Relaxed structures: MoSn2S4Se2

Biaxial strain was applied to MoSn2S4Se2 in the (001) plane. Positive strain is tensile. Indices refer to the conventional cell of the ordered crystal (C2/m). The atoms and the rest of the lattice relaxed, so that the only stress is the imposed one.

MoSn2S4Se2 (C2/m), spin-polarized, unstable to distortion according to a learned potential, relaxed in rev-vdW-DF2 (VASP):
{"group": "C2/m", "cell": {"a": 19.911, "b": 3.54, "c": 5.738, "beta": 90.89}, "sites": [["Mo", "2b", 0, 0.5, 0], ["S", "4i", 0.0524, 0, 0.7657], ["S", "4i", 0.2223, 0.5, 0.7373], ["Se", "4i", 0.1007, 0.5, 0.2768], ["Sn", "4i", 0.1684, 0, 0.9965]]}

MoSn2S4Se2 (C2/m), -2% biaxial strain in the (001) plane, spin-polarized, relaxed in r2SCAN+rVV10 (VASP):
{"group": "C2/m", "cell": {"a": 19.09, "b": 3.523, "c": 6.014, "beta": 90.79}, "sites": [["Mo", "2b", 0, 0.5, 0], ["S", "4i", 0.055, 0, 0.2292], ["S", "4i", 0.2225, 0.5, 0.2477], ["Se", "4i", 0.1043, 0.5, 0.73], ["Sn", "4i", 0.1675, 0, 0.998]]}

MoSn2S4Se2 (C2/m), -2% biaxial strain in the (001) plane, spin-polarized, relaxed in rev-vdW-DF2 (VASP):
{"group": "C2/m", "cell": {"a": 19.512, "b": 3.469, "c": 5.869, "beta": 90.88}, "sites": [["Mo", "2b", 0, 0.5, 0], ["S", "4i", 0.0529, 0, 0.7664], ["S", "4i", 0.2226, 0.5, 0.7383], ["Se", "4i", 0.1014, 0.5, 0.2768], ["Sn", "4i", 0.1685, 0, 0.9971]]}

MoSn2S4Se2 (C2/m), -1% biaxial strain in the (001) plane, spin-polarized, relaxed in r2SCAN+rVV10 (VASP):
{"group": "C2/m", "cell": {"a": 19.285, "b": 3.559, "c": 5.956, "beta": 90.78}, "sites": [["Mo", "2b", 0, 0.5, 0], ["S", "4i", 0.0547, 0, 0.2287], ["S", "4i", 0.2223, 0.5, 0.2478], ["Se", "4i", 0.1044, 0.5, 0.7302], ["Sn", "4i", 0.1676, 0, 0.9974]]}

MoSn2S4Se2 (C2/m), -1% biaxial strain in the (001) plane, spin-polarized, relaxed in rev-vdW-DF2 (VASP):
{"group": "C2/m", "cell": {"a": 19.711, "b": 3.505, "c": 5.804, "beta": 90.87}, "sites": [["Mo", "2b", 0, 0.5, 0], ["S", "4i", 0.0527, 0, 0.7662], ["S", "4i", 0.2224, 0.5, 0.7379], ["Se", "4i", 0.1011, 0.5, 0.2769], ["Sn", "4i", 0.1685, 0, 0.9971]]}

MoSn2S4Se2 (C2/m), +1% biaxial strain in the (001) plane, spin-polarized, relaxed in r2SCAN+rVV10 (VASP):
{"group": "C2/m", "cell": {"a": 19.674, "b": 3.631, "c": 5.836, "beta": 90.74}, "sites": [["Mo", "2b", 0, 0.5, 0], ["S", "4i", 0.0542, 0, 0.2276], ["S", "4i", 0.2219, 0.5, 0.248], ["Se", "4i", 0.1044, 0.5, 0.7301], ["Sn", "4i", 0.1678, 0, 0.997]]}

MoSn2S4Se2 (C2/m), +1% biaxial strain in the (001) plane, spin-polarized, relaxed in rev-vdW-DF2 (VASP):
{"group": "C2/m", "cell": {"a": 20.109, "b": 3.576, "c": 5.664, "beta": 90.9}, "sites": [["Mo", "2b", 0, 0.5, 0], ["S", "4i", 0.0521, 0, 0.7649], ["S", "4i", 0.2222, 0.5, 0.7364], ["Se", "4i", 0.1003, 0.5, 0.2771], ["Sn", "4i", 0.1683, 0, 0.9958]]}

MoSn2S4Se2 (C2/m), +2% biaxial strain in the (001) plane, spin-polarized, relaxed in r2SCAN+rVV10 (VASP):
{"group": "C2/m", "cell": {"a": 19.869, "b": 3.667, "c": 5.759, "beta": 90.86}, "sites": [["Mo", "2b", 0, 0.5, 0], ["S", "4i", 0.0539, 0, 0.2256], ["S", "4i", 0.2221, 0.5, 0.2491], ["Se", "4i", 0.1044, 0.5, 0.729], ["Sn", "4i", 0.1677, 0, 0.9972]]}

MoSn2S4Se2 (C2/m), +2% biaxial strain in the (001) plane, spin-polarized, relaxed in rev-vdW-DF2 (VASP):
{"group": "C2/m", "cell": {"a": 20.308, "b": 3.611, "c": 5.592, "beta": 90.96}, "sites": [["Mo", "2b", 0, 0.5, 0], ["S", "4i", 0.0518, 0, 0.7642], ["S", "4i", 0.222, 0.5, 0.7355], ["Se", "4i", 0.0998, 0.5, 0.2773], ["Sn", "4i", 0.1681, 0, 0.9951]]}

MoSn2S4Se2 (C2/m), +2% biaxial strain in the (001) plane, other dimensions held, spin-polarized, relaxed in r2SCAN+rVV10 (VASP):
{"group": "C2/m", "cell": {"a": 19.869, "b": 3.667, "c": 5.897, "beta": 90.76}, "sites": [["Mo", "2b", 0, 0.5, 0], ["S", "4i", 0.0539, 0, 0.221], ["S", "4i", 0.2218, 0.5, 0.2437], ["Se", "4i", 0.1045, 0.5, 0.7341], ["Sn", "4i", 0.1678, 0, 0.9964]]}

MoSn2S4Se2 (C2/m), +2% biaxial strain in the (001) plane, other dimensions held, spin-polarized, relaxed in rev-vdW-DF2 (VASP):
{"group": "C2/m", "cell": {"a": 20.309, "b": 3.611, "c": 5.739, "beta": 90.91}, "sites": [["Mo", "2b", 0, 0.5, 0], ["S", "4i", 0.0518, 0, 0.7696], ["S", "4i", 0.2221, 0.5, 0.7416], ["Se", "4i", 0.0999, 0.5, 0.2715], ["Sn", "4i", 0.1682, 0, 0.9951]]}
